Relaxed structures: BaZrAs2O8

In BaZrAs2O8, one As atom in 8 was replaced by Ge or Sn. All runs used one cell of 48 atoms, in which the atoms and the lattice relaxed.

Ge substituting for As in BaZrAs2O8 (C2/m), 1 in 8, spin-polarized, relaxed in HSE06:
48
Lattice="-0.3065 5.6015 7.9147 -0.3065 -5.6015 7.9147 8.8831 -5.6015 0.0749" pbc="T T T"
O 0.305 -1.446 2.301
O 4.654 -4.222 2.561
O 4.575 -1.38 2.611
O 6.898 -5.602 3.293
O 2.311 -2.862 3.469
Zr -0.022 0 3.828
Zr 4.238 -2.829 4.105
O 1.861 0 4.375
O 6.216 -2.856 4.608
O 8.452 -7.014 5.418
O 8.452 -4.189 5.418
O 3.885 -4.248 5.602
O 3.927 -1.47 5.639
Ge 3.013 0 5.639
As 7.462 -8.351 5.718
As 7.462 -2.852 5.718
As 2.882 -5.602 5.793
O 6.971 -8.25 7.302
O 2.219 -5.602 7.299
O 6.971 -2.953 7.302
O 2.21 0 7.273
Ba 8.289 -5.602 7.943
Ba 8.45 0 7.946
Ba 4.273 -8.348 8.023
Ba 4.273 -2.855 8.023
O 1.621 -2.617 8.604
O 5.719 0 8.572
O 1.621 2.617 8.604
O 5.67 -5.602 8.666
As 0.93 -2.738 10.097
As 0.93 2.738 10.097
O -0.001 -4.156 10.216
As 5.28 0 10.174
As 5.201 -5.602 10.259
O -0.123 -1.42 10.328
O -0.123 1.42 10.328
O 4.269 -4.221 10.525
O 4.348 -1.38 10.476
O 6.47 -5.602 11.343
O 2.004 -2.739 11.383
Zr -0.458 0 11.832
Zr 3.932 -2.772 12.019
O 1.47 0 12.448
O 5.909 -2.745 12.523
O 8.038 -7.022 13.423
O 8.038 -4.181 13.423
O 3.578 -1.354 13.517
O 3.621 -4.131 13.554

Ge substituting for As in BaZrAs2O8 (C2/m), 1 in 8, spin-polarized, relaxed in PBEsol:
48
Lattice="-0.3216 5.6013 7.8333 -0.3216 -5.6013 7.8333 8.7842 -5.6013 0.0537" pbc="T T T"
O 0.251 -1.427 2.229
O 4.532 -4.209 2.529
O 4.472 -1.392 2.536
O 6.786 -5.601 3.3
O 2.223 -2.849 3.47
Zr -0.012 0 3.792
Zr 4.167 -2.8 4.073
O 1.864 0 4.342
O 6.166 -2.845 4.493
O 8.391 -7.009 5.368
O 8.391 -4.194 5.368
As 7.396 -8.365 5.644
O 3.863 -4.23 5.578
As 7.396 -2.837 5.644
O 3.92 -1.459 5.612
As 2.847 -5.601 5.732
Ge 2.943 0 5.703
O 6.9 -8.316 7.243
O 2.11 -5.601 7.22
O 6.9 -2.886 7.243
O 2.168 0 7.301
Ba 8.266 -5.601 7.81
Ba 8.265 0 7.811
Ba 4.246 -8.408 7.944
Ba 4.246 -2.794 7.944
O 5.612 -5.601 8.521
O 1.589 -2.633 8.46
O 5.598 0 8.457
O 1.589 2.633 8.46
As 0.87 -2.746 9.967
As 0.87 2.746 9.967
As 5.101 -5.601 10.114
O -0.071 -4.174 10.063
As 5.154 0 10.077
O -0.191 -1.411 10.153
O -0.191 1.411 10.153
O 4.15 -4.209 10.369
O 4.21 -1.393 10.362
O 6.342 -5.601 11.258
O 1.901 -2.753 11.303
Zr -0.467 0 11.685
Zr 3.846 -2.801 11.906
O 1.486 0 12.227
O 5.844 -2.756 12.327
O 7.992 -7.012 13.255
O 7.992 -4.19 13.255
O 3.599 -4.142 13.445
O 3.542 -1.371 13.412

Ge substituting for As in BaZrAs2O8 (C2/m), 1 in 8, spin-polarized, relaxed in r2SCAN:
48
Lattice="-0.3741 5.6135 7.9132 -0.3741 -5.6135 7.9132 8.7317 -5.6135 -0.0068" pbc="T T T"
O 0.191 -1.444 2.293
O 4.477 -4.23 2.487
O 4.402 -1.382 2.534
O 6.669 -5.614 3.345
O 2.176 -2.87 3.476
Zr -0.061 0 3.845
Zr 4.133 -2.83 4.048
O 1.853 0 4.314
O 6.142 -2.853 4.454
O 8.333 -7.032 5.373
O 8.333 -4.195 5.373
As 7.327 -8.372 5.638
O 3.856 -4.253 5.565
As 7.327 -2.855 5.638
O 3.881 -1.476 5.608
Ge 2.967 0 5.619
As 2.855 -5.614 5.756
O 6.783 -8.284 7.21
O 6.783 -2.943 7.21
O 2.201 -5.614 7.275
O 2.183 0 7.253
Ba 8.136 -5.614 7.856
Ba 8.245 0 7.854
Ba 4.118 -8.364 7.983
Ba 4.118 -2.863 7.983
O 5.554 0 8.547
O 5.514 -5.614 8.639
O 1.424 -2.626 8.575
O 1.424 2.626 8.575
As 0.744 -2.744 10.083
As 5.053 0 10.136
As 0.744 2.744 10.083
As 4.979 -5.614 10.216
O -0.183 -4.169 10.206
O -0.306 -1.418 10.311
O -0.306 1.418 10.311
O 4.028 -4.231 10.447
O 4.103 -1.383 10.4
O 6.171 -5.614 11.392
O 1.801 -2.743 11.389
Zr 8.166 -5.614 11.835
Zr 3.759 -2.783 11.962
O 5.768 -2.761 12.367
O 1.394 0 12.387
O 7.856 -7.039 13.364
O 7.856 -4.188 13.364
O 3.507 -4.138 13.522
O 3.482 -1.36 13.478

Sn substituting for As in BaZrAs2O8 (C2/m), 1 in 8, spin-polarized, relaxed in HSE06:
48
Lattice="-0.2748 5.6487 7.8702 -0.2752 -5.6487 7.8703 8.961 -5.6484 0.1136" pbc="T T T"
O 0.353 -1.479 2.262
O 4.723 -4.265 2.562
O 4.628 -1.378 2.699
O 7.015 -5.647 3.137
O 2.37 -2.89 3.466
Zr -0.018 0.003 3.753
Zr 4.299 -2.896 4.128
O 1.847 0.001 4.277
O 6.298 -2.932 4.581
O 8.54 -7.064 5.392
O 8.54 -4.227 5.393
O 3.91 -4.312 5.606
As 7.544 -8.398 5.694
As 7.542 -2.893 5.694
O 4.052 -1.619 5.715
As 2.89 -5.647 5.796
Sn 3.029 0.004 5.761
O 7.058 -8.269 7.28
O 2.214 -5.652 7.296
O 7.056 -3.022 7.28
O 2.099 0.002 7.545
Ba 8.284 -5.644 7.939
Ba 8.504 0.005 7.937
Ba 4.367 -8.321 8.028
Ba 4.367 -2.973 8.029
O 5.725 0.008 8.45
O 5.655 -5.647 8.646
O 1.739 -2.637 8.558
O 1.738 2.635 8.561
As 1.024 -2.75 10.042
As 1.022 2.756 10.043
O 0.076 -4.161 10.134
As 5.355 0.003 10.07
As 5.268 -5.647 10.267
O -0.032 -1.428 10.269
O -0.037 1.437 10.272
O 4.451 -1.382 10.426
O 4.354 -4.268 10.57
O 6.615 -5.648 11.252
O 2.097 -2.753 11.335
Zr -0.403 0.003 11.752
Zr 4.027 -2.746 11.996
O 1.504 0.001 12.412
O 6.024 -2.715 12.452
O 8.12 -7.087 13.366
O 8.122 -4.205 13.367
O 3.641 -1.329 13.473
O 3.775 -4.022 13.583
